Relaxed structures: Ru6RhAl7

The amount of Ni in Ru6RhAl7 was varied, by putting it in place of one Ru atom (site 3 of 3) in cells of 28 and 14 atoms. In each cell the atoms and the lattice relaxed.

Ru6RhAl7 (P4/mmm), relaxed in r2SCAN (our DFT code):
{"group": "P4/mmm", "cell": {"a": 2.98, "c": 20.895}, "sites": [["Al", "1a", 0, 0, 0], ["Al", "2g", 0, 0, 0.1429], ["Al", "2g", 0, 0, 0.2858], ["Al", "2g", 0, 0, 0.4268], ["Rh", "1d", 0.5, 0.5, 0.5], ["Ru", "2h", 0.5, 0.5, 0.0714], ["Ru", "2h", 0.5, 0.5, 0.2143], ["Ru", "2h", 0.5, 0.5, 0.3572]]}

Ru6RhAl7 (P4/mmm), relaxed in optPBE-vdW (VASP):
{"group": "P4/mmm", "cell": {"a": 3.008, "c": 21.082}, "sites": [["Al", "1a", 0, 0, 0], ["Al", "2g", 0, 0, 0.1429], ["Al", "2g", 0, 0, 0.2858], ["Al", "2g", 0, 0, 0.4268], ["Rh", "1d", 0.5, 0.5, 0.5], ["Ru", "2h", 0.5, 0.5, 0.0714], ["Ru", "2h", 0.5, 0.5, 0.2142], ["Ru", "2h", 0.5, 0.5, 0.3571]]}

Ru6RhAl7 (P4/mmm), relaxed in r2SCAN+SOC (our DFT code):
{"group": "P4/mmm", "cell": {"a": 2.98, "c": 20.892}, "sites": [["Al", "1a", 0, 0, 0], ["Al", "2g", 0, 0, 0.1429], ["Al", "2g", 0, 0, 0.2858], ["Al", "2g", 0, 0, 0.4269], ["Rh", "1d", 0.5, 0.5, 0.5], ["Ru", "2h", 0.5, 0.5, 0.0714], ["Ru", "2h", 0.5, 0.5, 0.2143], ["Ru", "2h", 0.5, 0.5, 0.3572]]}

Ru6RhAl7 (P4/mmm), relaxed in LDA (SIESTA):
{"group": "P4/mmm", "cell": {"a": 2.958, "c": 20.719}, "sites": [["Al", "1a", 0, 0, 0], ["Al", "2g", 0, 0, 0.1429], ["Al", "2g", 0, 0, 0.2858], ["Al", "2g", 0, 0, 0.4271], ["Rh", "1d", 0.5, 0.5, 0.5], ["Ru", "2h", 0.5, 0.5, 0.0715], ["Ru", "2h", 0.5, 0.5, 0.2142], ["Ru", "2h", 0.5, 0.5, 0.3572]]}

Ni substituting for Ru (site 3 of 3) in Ru6RhAl7 (P4/mmm), 8.33% Ni, relaxed in r2SCAN (our DFT code):
28
Lattice="-2.9712 2.9712 0 -2.9712 -2.9712 0 2.9712 0 20.8621" pbc="T T T"
Al -2.971 0 0.015
Al 0 0 0.015
Ru -1.486 -1.486 1.509
Ru -1.486 1.486 1.503
Al -2.971 0 3.01
Al 0 0 3.01
Ru -1.486 -1.486 4.516
Ru -1.486 1.486 4.508
Al -2.971 0 5.95
Al 0 0 5.95
Ni -1.486 -1.486 7.459
Ru -1.486 1.486 7.466
Al -2.971 0 8.904
Al 0 0 8.904
Rh -1.486 -1.486 10.374
Rh -1.486 1.486 10.403
Al -2.971 0 11.949
Al 0 0 11.949
Ru -1.486 -1.486 13.383
Ru -1.486 1.486 13.389
Al -2.971 0 14.884
Al 0 0 14.884
Ru -1.486 -1.486 16.384
Ru -1.486 1.486 16.388
Al -2.971 0 17.876
Al 0 0 17.876
Ru -1.486 -1.486 19.374
Ru -1.486 1.486 19.379

Ni substituting for Ru (site 3 of 3) in Ru6RhAl7 (P4/mmm), 8.33% Ni, relaxed in PBEsol (our DFT code):
28
Lattice="-2.9647 2.9647 0 -2.9647 -2.9647 0 2.9647 0 20.8296" pbc="T T T"
Al -2.965 0 0.014
Al 0 0 0.014
Ru -1.482 -1.482 1.503
Ru -1.482 1.482 1.499
Al -2.965 0 3.003
Al 0 0 3.003
Ru -1.482 -1.482 4.504
Ru -1.482 1.482 4.5
Al -2.965 0 5.945
Al 0 0 5.945
Ni -1.482 -1.482 7.447
Ru -1.482 1.482 7.454
Al -2.965 0 8.89
Al 0 0 8.89
Rh -1.482 -1.482 10.361
Rh -1.482 1.482 10.385
Al -2.965 0 11.925
Al 0 0 11.925
Ru -1.482 -1.482 13.365
Ru -1.482 1.482 13.37
Al -2.965 0 14.863
Al 0 0 14.863
Ru -1.482 -1.482 16.361
Ru -1.482 1.482 16.364
Al -2.965 0 17.849
Al 0 0 17.849
Ru -1.482 -1.482 19.344
Ru -1.482 1.482 19.348

Ni substituting for Ru (site 3 of 3) in Ru6RhAl7 (P4/mmm), 8.33% Ni, relaxed in optPBE-vdW (VASP):
28
Lattice="-2.9997 2.9997 0 -2.9997 -2.9997 0 2.9997 0 21.0553" pbc="T T T"
Al -3 0 0.014
Al 0 0 0.014
Ru -1.5 -1.5 1.52
Ru -1.5 1.5 1.515
Al -3 0 3.034
Al 0 0 3.034
Ru -1.5 1.5 4.548
Ru -1.5 -1.5 4.554
Al -3 0 6.002
Al 0 0 6.002
Ni -1.5 -1.5 7.526
Ru -1.5 1.5 7.536
Al -3 0 8.987
Al 0 0 8.987
Rh -1.5 -1.5 10.471
Rh -1.5 1.5 10.501
Al -3 0 12.062
Al 0 0 12.062
Ru -1.5 -1.5 13.51
Ru -1.5 1.5 13.515
Al -3 0 15.025
Al 0 0 15.025
Ru -1.5 -1.5 16.538
Ru -1.5 1.5 16.542
Al -3 0 18.043
Al 0 0 18.043
Ru -1.5 -1.5 19.553
Ru -1.5 1.5 19.559

Ni substituting for Ru (site 3 of 3) in Ru6RhAl7 (P4/mmm), 8.33% Ni, relaxed in r2SCAN+SOC (our DFT code):
28
Lattice="-2.9714 2.9714 0 -2.9714 -2.9714 0 2.9714 0 20.8629" pbc="T T T"
Al -2.971 0 0.014
Al 0 0 0.014
Ru -1.486 -1.486 1.508
Ru -1.486 1.486 1.503
Al -2.971 0 3.01
Al 0 0 3.01
Ru -1.486 -1.486 4.516
Ru -1.486 1.486 4.507
Al -2.971 0 5.951
Al 0 0 5.951
Ni -1.486 -1.486 7.46
Ru -1.486 1.486 7.467
Al -2.971 0 8.904
Al 0 0 8.904
Rh -1.486 -1.486 10.374
Rh -1.486 1.486 10.403
Al -2.971 0 11.949
Al 0 0 11.949
Ru -1.486 -1.486 13.384
Ru -1.486 1.486 13.39
Al -2.971 0 14.885
Al 0 0 14.885
Ru -1.486 -1.486 16.385
Ru -1.486 1.486 16.388
Al -2.971 0 17.877
Al 0 0 17.877
Ru -1.486 -1.486 19.376
Ru -1.486 1.486 19.379

Ni substituting for Ru (site 3 of 3) in Ru6RhAl7 (P4/mmm), 8.33% Ni, relaxed in HSE06 (our DFT code):
28
Lattice="-2.9645 2.9645 0 -2.9645 -2.9645 0 2.9645 0 20.7667" pbc="T T T"
Al -2.964 0 0.012
Al 0 0 0.012
Ru -1.482 -1.482 1.51
Ru -1.482 1.482 1.499
Al -2.964 0 2.992
Al 0 0 2.992
Ru -1.482 -1.482 4.499
Ru -1.482 1.482 4.484
Al -2.964 0 5.893
Al 0 0 5.893
Ni -1.482 -1.482 7.426
Ru -1.482 1.482 7.432
Al -2.964 0 8.867
Al 0 0 8.867
Rh -1.482 -1.482 10.328
Rh -1.482 1.482 10.359
Al -2.964 0 11.922
Al 0 0 11.922
Ru -1.482 -1.482 13.318
Ru -1.482 1.482 13.326
Al -2.964 0 14.819
Al 0 0 14.819
Ru -1.482 -1.482 16.301
Ru -1.482 1.482 16.307
Al -2.964 0 17.796
Al 0 0 17.796
Ru -1.482 -1.482 19.286
Ru -1.482 1.482 19.291

Ni substituting for Ru (site 3 of 3) in Ru6RhAl7 (P4/mmm), 16.7% Ni, relaxed in r2SCAN (our DFT code):
14
Lattice="2.9786 0 0 0 2.9786 0 0 0 20.6105" pbc="T T T"
Al 0 0 0.038
Ru 1.489 1.489 1.53
Al 0 0 3.03
Ru 1.489 1.489 4.541
Al 0 0 5.933
Ni 1.489 1.489 7.373
Al 0 0 8.74
Rh 1.489 1.489 10.18
Al 0 0 11.755
Ru 1.489 1.489 13.178
Al 0 0 14.675
Ru 1.489 1.489 16.174
Al 0 0 17.665
Ru 1.489 1.489 19.156

Ni substituting for Ru (site 3 of 3) in Ru6RhAl7 (P4/mmm), 16.7% Ni, relaxed in PBEsol (our DFT code):
14
Lattice="2.9734 0 0 0 2.9734 0 0 0 20.563" pbc="T T T"
Al 0 0 0.037
Ru 1.487 1.487 1.523
Al 0 0 3.018
Ru 1.487 1.487 4.526
Al 0 0 5.924
Ni 1.487 1.487 7.356
Al 0 0 8.72
Rh 1.487 1.487 10.159
Al 0 0 11.725
Ru 1.487 1.487 13.151
Al 0 0 14.645
Ru 1.487 1.487 16.139
Al 0 0 17.624
Ru 1.487 1.487 19.111

Ni substituting for Ru (site 3 of 3) in Ru6RhAl7 (P4/mmm), 16.7% Ni, relaxed in optPBE-vdW (VASP):
14
Lattice="3.0089 0 0 0 3.0089 0 0 0 20.7868" pbc="T T T"
Al 0 0 0.038
Ru 1.504 1.504 1.54
Al 0 0 3.05
Ru 1.504 1.504 4.576
Al 0 0 5.98
Ni 1.504 1.504 7.436
Al 0 0 8.816
Rh 1.504 1.504 10.268
Al 0 0 11.86
Ru 1.504 1.504 13.293
Al 0 0 14.805
Ru 1.504 1.504 16.315
Al 0 0 17.816
Ru 1.504 1.504 19.32

Ni substituting for Ru (site 3 of 3) in Ru6RhAl7 (P4/mmm), 16.7% Ni, relaxed in r2SCAN+SOC (our DFT code):
14
Lattice="2.979 0 0 0 2.979 0 0 0 20.6089" pbc="T T T"
Al 0 0 0.039
Ru 1.489 1.489 1.529
Al 0 0 3.029
Ru 1.489 1.489 4.54
Al 0 0 5.933
Ni 1.489 1.489 7.373
Al 0 0 8.74
Rh 1.489 1.489 10.179
Al 0 0 11.754
Ru 1.489 1.489 13.177
Al 0 0 14.674
Ru 1.489 1.489 16.173
Al 0 0 17.663
Ru 1.489 1.489 19.155

Ni substituting for Ru (site 3 of 3) in Ru6RhAl7 (P4/mmm), 16.7% Ni, relaxed in HSE06 (our DFT code):
14
Lattice="2.9717 0 0 0 2.9717 0 0 0 20.5357" pbc="T T T"
Al 0 0 0.041
Ru 1.486 1.486 1.536
Al 0 0 3.006
Ru 1.486 1.486 4.525
Al 0 0 5.877
Ni 1.486 1.486 7.349
Al 0 0 8.722
Rh 1.486 1.486 10.141
Al 0 0 11.742
Ru 1.486 1.486 13.128
Al 0 0 14.635
Ru 1.486 1.486 16.103
Al 0 0 17.591
Ru 1.486 1.486 19.085

Ni substituting for Ru (site 3 of 3) in Ru6RhAl7 (P4/mmm), 16.7% Ni, relaxed in LDA (SIESTA):
14
Lattice="2.9551 0 0 0 2.9551 0 0 0 20.4311" pbc="T T T"
Al 0 0 0.04
Ru 1.478 1.478 1.518
Al 0 0 3.002
Ru 1.478 1.478 4.503
Al 0 0 5.897
Ni 1.478 1.478 7.309
Al 0 0 8.655
Rh 1.478 1.478 10.089
Al 0 0 11.643
Ru 1.478 1.478 13.063
Al 0 0 14.55
Ru 1.478 1.478 16.033
Al 0 0 17.51
Ru 1.478 1.478 18.99
